Relaxed structures: VMoPt4Si6

One point defect at a time was put into VMoPt4Si6: Si vacancy (site 1 of 6); Si vacancy (site 5 of 6); Pt vacancy (site 1 of 4). The perfect cell has 24 atoms. Its lattice was held, and the atoms relaxed.

A neutral Si vacancy (site 1 of 6) in VMoPt4Si6 (Pm), 24-atom cell, relaxed in r2SCAN:
23
Lattice="-5.4656 -3.4804 0.0034 5.4656 -3.4804 -0.0034 -0.0058 3.4804 9.1407" pbc="T T T"
Pt -2.691 -1.74 0.28
Pt 2.746 -1.74 0.273
Si -4.626 -3.479 1.192
Si 0.84 -3.482 1.188
Si -0.979 -5.221 2.05
Si -1.025 -1.74 2.124
Pt -2.742 -3.526 2.668
Pt 2.724 -3.435 2.664
V -0.003 -3.542 3.582
V -0.003 0.061 3.582
Si -3.639 -1.74 4.046
Si 1.538 -1.74 4.197
Si 4.566 -1.74 5.136
Mo -2.723 0.048 5.542
Mo 2.743 -0.048 5.538
Pt -0.006 -3.367 6.42
Pt -0.006 -0.113 6.42
Si -3.788 -1.74 7.026
Si 1.759 -1.74 7.104
Si -1.859 -0.035 7.945
Si 3.606 0.035 7.942
Pt 0.017 -1.74 8.842
Pt 0.021 1.74 8.859

A neutral Si vacancy (site 1 of 6) in VMoPt4Si6 (Pm), 24-atom cell, relaxed in PBEsol:
23
Lattice="-5.4321 -3.479 0.004 5.4321 -3.479 -0.004 -0.0067 3.479 9.0879" pbc="T T T"
Pt -2.698 -1.74 0.309
Pt 2.703 -1.74 0.285
Si -4.599 -3.487 1.177
Si 0.833 -3.471 1.173
Si -0.962 -5.219 2.036
Si -1.029 -1.74 2.131
Pt -2.72 -3.546 2.657
Pt 2.713 -3.412 2.653
V -0.005 -3.537 3.569
V -0.005 0.058 3.569
Si -3.614 -1.74 4.002
Si 1.509 -1.74 4.196
Si 4.544 -1.74 5.111
Mo -2.694 0.04 5.504
Mo 2.738 -0.04 5.5
Pt 0.007 -3.343 6.368
Pt 0.007 -0.136 6.368
Si -3.768 -1.74 6.977
Si 1.774 -1.74 7.069
Si -1.839 -0.034 7.91
Si 3.593 0.034 7.906
Pt -0.003 -1.74 8.776
Pt -0.01 1.74 8.771

A neutral Si vacancy (site 5 of 6) in VMoPt4Si6 (Pm), 24-atom cell, relaxed in r2SCAN:
23
Lattice="-5.4656 -3.4804 0.0034 5.4656 -3.4804 -0.0034 -0.0058 3.4804 9.1407" pbc="T T T"
Pt 2.772 -1.74 0.226
Pt -2.701 -1.74 0.278
Si -4.612 -3.485 1.17
Si 0.854 -3.475 1.166
Si -0.943 -1.74 2.039
Si -1.042 -5.221 2.054
Pt 2.713 -3.556 2.645
Pt -2.752 -3.405 2.649
V -0.036 -3.475 3.588
V -0.036 -0.005 3.588
Si 1.766 -1.74 3.935
Si -3.802 -1.74 4.189
Si -1.048 -1.74 5.07
Si 4.593 -1.74 5.161
Mo 2.734 -0.075 5.514
Mo -2.732 0.075 5.517
Pt 0.015 -3.403 6.482
Pt 0.015 -0.077 6.482
Si 1.772 -1.74 7.142
Si 3.57 0.019 7.949
Si -1.895 -0.019 7.953
Pt 0.02 -1.74 8.887
Pt 0.032 1.74 8.897

A neutral Si vacancy (site 5 of 6) in VMoPt4Si6 (Pm), 24-atom cell, relaxed in PBEsol:
23
Lattice="-5.4321 -3.479 0.004 5.4321 -3.479 -0.004 -0.0067 3.479 9.0879" pbc="T T T"
Pt -2.71 -1.74 0.298
Pt 2.731 -1.74 0.253
Si -4.577 -3.489 1.148
Si 0.855 -3.469 1.144
Si -1.028 -5.219 2.049
Si -0.933 -1.74 2.024
Pt 2.711 -3.552 2.637
Pt -2.721 -3.406 2.641
V -0.029 -3.473 3.571
V -0.029 -0.006 3.571
Si 1.749 -1.74 3.918
Si -3.777 -1.74 4.158
Si -1.023 -1.74 5.063
Si 4.541 -1.74 5.111
Mo 2.717 -0.067 5.484
Mo -2.715 0.067 5.488
Pt 0.033 -3.431 6.443
Pt 0.033 -0.048 6.443
Si 1.756 -1.74 7.095
Si -1.883 -0.023 7.917
Si 3.549 0.023 7.913
Pt -0.005 -1.74 8.814
Pt 0.006 1.74 8.809

A neutral Pt vacancy (site 1 of 4) in VMoPt4Si6 (Pm), 24-atom cell, relaxed in r2SCAN:
23
Lattice="-5.4656 -3.4804 0.0034 5.4656 -3.4804 -0.0034 -0.0058 3.4804 9.1407" pbc="T T T"
Pt -2.726 -1.768 0.273
Pt 2.74 -1.712 0.269
Si -4.641 -3.48 1.141
Si 0.813 -3.48 1.222
Si -1.007 -5.213 2.081
Si -1.007 -1.748 2.081
Pt -2.764 -3.48 2.63
Pt 2.7 -3.48 2.649
V -0.027 -3.48 3.63
V -0.024 0 3.606
Si -3.774 -1.763 4.041
Si 1.692 -1.717 4.038
Si 4.565 -1.768 5.142
Si -0.901 -1.713 5.145
Mo -2.672 0 5.529
Mo 2.73 0 5.517
Pt 0.009 -3.48 6.52
Si -3.744 -1.756 7.095
Si 1.722 -1.724 7.092
Si -1.74 0 7.879
Si 3.588 0 7.996
Pt -0.005 -1.651 8.817
Pt -0.005 1.651 8.817

A neutral Pt vacancy (site 1 of 4) in VMoPt4Si6 (Pm), 24-atom cell, relaxed in PBEsol:
23
Lattice="-5.4321 -3.479 0.004 5.4321 -3.479 -0.004 -0.0067 3.479 9.0879" pbc="T T T"
Pt -2.731 -1.774 0.288
Pt 2.701 -1.705 0.284
Si -4.609 -3.479 1.129
Si 0.819 -3.479 1.204
Si -0.996 -5.209 2.074
Si -0.996 -1.749 2.074
Pt -2.731 -3.479 2.622
Pt 2.701 -3.479 2.636
V -0.023 -3.479 3.615
V -0.018 0 3.584
Si -3.747 -1.76 4.009
Si 1.685 -1.719 4.005
Si 4.546 -1.783 5.135
Si -0.886 -1.696 5.139
Mo -2.666 0 5.491
Mo 2.719 0 5.48
Pt 0.016 -3.479 6.481
Si -3.728 -1.769 7.044
Si 1.704 -1.71 7.04
Si -1.729 0 7.821
Si 3.566 0 7.965
Pt -0.029 -1.65 8.747
Pt -0.029 1.65 8.747
